Computed properties of HfNb3C4 (P-43m)

This crystal was built from SiC (F-43m) by replacing Si by Hf, then replacing 75% of the Hf by Sn in an ordered pattern, then replacing Sn by Nb.

Method
We optimised the atoms and lattice with plane-wave PBE in GPAW, keeping the symmetry. For comparison we relaxed it with the machine-learned potential PET-OMAD-S.

Computing times, on virtual CPUs of a shared server
Method | k-points | One run
PBE (GPAW) | 7×7×7 | 82 s on 2 CPUs
PET-OMAD-S | n/a | under 1 s on 1 CPU
One run is the wall time to compute the 8-atom cell from scratch, at fixed geometry with those k-points, plus any analysis of its bands, orbitals and charges, which differs between methods.

The density of states is a broadened average over interpolated bands, and can be 20% or more from the value at the Fermi level itself. The formation energy's elemental references include diamond-cubic C.

Properties
Method | Formation energy (eV/atom) | Volume per atom (Å³) | Bulk modulus (GPa) | Density of states at E_F (states/eV per atom)
PBE | −0.140 | 14.55 | n/a | 0.41
PET-OMAD-S | −0.053 | 14.24 | 193 | n/a

It has no band gap in PBE, and the states at the Fermi level are mainly Nb d.

Stability
At 0 K, PET-OMAD-S finds no imaginary vibration in a supercell of 64 atoms.

Structure
{"space_group": "P-43m (No. 215)", "abc_angstrom": [4.882, 4.882, 4.882], "angles": [90, 90, 90], "sites": [["C", "4e", 0.2583, 0.2583, 0.2583], ["Nb", "3c", 0, 0.5, 0.5], ["Hf", "1a", 0, 0, 0]]}